Trigonal TaNbN2 from first principles

The starting structure is that of NbN (P6_3mc), with 1/2 of the Nb replaced by Ta in one ordered arrangement.

Method
VASP relaxed the cell in PBEsol, with PBE PAW potentials (N, Nb_sv, Ta_pv), a 520 eV cutoff, Gaussian smearing of 0.1 eV. A copy was also relaxed with the machine-learned potential SevenNet-0.

Computing times, on virtual CPUs of a shared server
Method | k-points | One run
PBEsol (VASP) | 14×14×7 | 89 s on 1 CPU
r2SCAN (VASP) | 14×14×7 | 5.2 min on 1 CPU
SevenNet-0 | n/a | under 1 s on 1 CPU
One run is the wall time to compute the 4-atom cell from scratch, at fixed geometry with those k-points, plus any analysis of its bands, orbitals and charges, which differs between methods.

A machine-learned potential finds that this structure, once disturbed, distorts and gains at least 39 meV per atom. The density of states is a broadened average over interpolated bands, and can be 20% or more from the value at the Fermi level itself. The Fermi velocity is from interpolated bands, which at times puts it 10 to 20% too low.

Structure
Trigonal, P3m1 (No. 156), with a = 3.139 Å, c = 6.017 Å
N 1b (1/3, 2/3, 0.358), 1c (2/3, 1/3, 0.854)
Nb 1b (1/3, 2/3, 0.029)
Ta 1c (2/3, 1/3, 0.528)

Properties
Property | PBEsol | SevenNet-0
Formation energy (eV/atom) | −0.919 | −0.792
Volume per atom (Å³) | 12.83 | 13.33
Bulk modulus (GPa) | n/a | 209
Density of states at E_F (states/eV per atom) | 0.25 | n/a
Mean Fermi velocity (10⁵ m/s) | 3.2 | n/a

It has no band gap in PBEsol, and the states at the Fermi level are mainly Nb d and Ta d.

Stability
At 0 K, SevenNet-0 finds it unstable, with imaginary vibration in a supercell of 16 atoms (down to 30i cm⁻¹).